Relaxed structures: W3MoSe6Te2

In W3MoSe6Te2, one Te atom in 4 was replaced by Sb or I. All runs used one cell of 24 atoms, in which the atoms and the lattice relaxed.

Sb substituting for Te in W3MoSe6Te2 (Pmm2), 1 in 4, spin-polarized, relaxed in PBE+D3(BJ) (VASP):
24
Lattice="-3.3126 0.0001 -5.7499 3.3126 0.0001 -5.7499 0 -13.1608 0.0002" pbc="T T T"
Se 0 -11.485 -9.592
Mo 0 -6.595 -9.598
Se 0 -1.681 -9.592
Te 0 -8.488 -7.676
Sb 0 -4.588 -7.689
W 0 -0.004 -7.676
Se -1.656 -11.494 -6.707
Se 1.656 -11.494 -6.707
W -1.621 -6.59 -6.665
W 1.621 -6.59 -6.665
Se -1.656 -1.673 -6.707
Se 1.656 -1.673 -6.707
Se -1.655 -8.272 -4.782
Se 1.655 -8.272 -4.782
Se -1.656 -4.9 -4.777
Se 1.656 -4.9 -4.777
W -1.656 -0.002 -4.792
W 1.656 -0.002 -4.792
Mo 0 -6.578 -3.87
Se 0 -11.484 -3.841
Se 0 -1.682 -3.842
Te 0 -8.452 -1.914
Te 0 -4.704 -1.919
W 0 -0.002 -1.926

I substituting for Te in W3MoSe6Te2 (Pmm2), 1 in 4, relaxed in PBE+D3(BJ) (VASP) (doubtful):
24
Lattice="-3.328 -0.0001 -5.7552 3.328 -0.0001 -5.7552 0 -13.1046 -0.0003" pbc="T T T"
Mo 0 -6.551 -9.685
Se 0 -11.429 -9.606
Se 0 -1.677 -9.605
Te 0 -8.405 -7.688
I 0 -4.671 -7.676
W 0 0 -7.686
Se -1.664 -11.437 -6.717
Se 1.664 -11.437 -6.717
Se -1.664 -1.668 -6.717
Se 1.664 -1.668 -6.717
W -1.675 -6.558 -6.611
W 1.675 -6.558 -6.611
Se -1.672 -8.276 -4.779
Se 1.672 -8.276 -4.779
Se -1.654 -4.829 -4.776
Se 1.654 -4.829 -4.776
W -1.664 -0.002 -4.797
W 1.664 -0.002 -4.797
Mo 0 -6.556 -3.906
Se 0 -11.429 -3.85
Se 0 -1.678 -3.849
Te 0 -8.42 -1.922
Te 0 -4.694 -1.929
W 0 0 -1.931
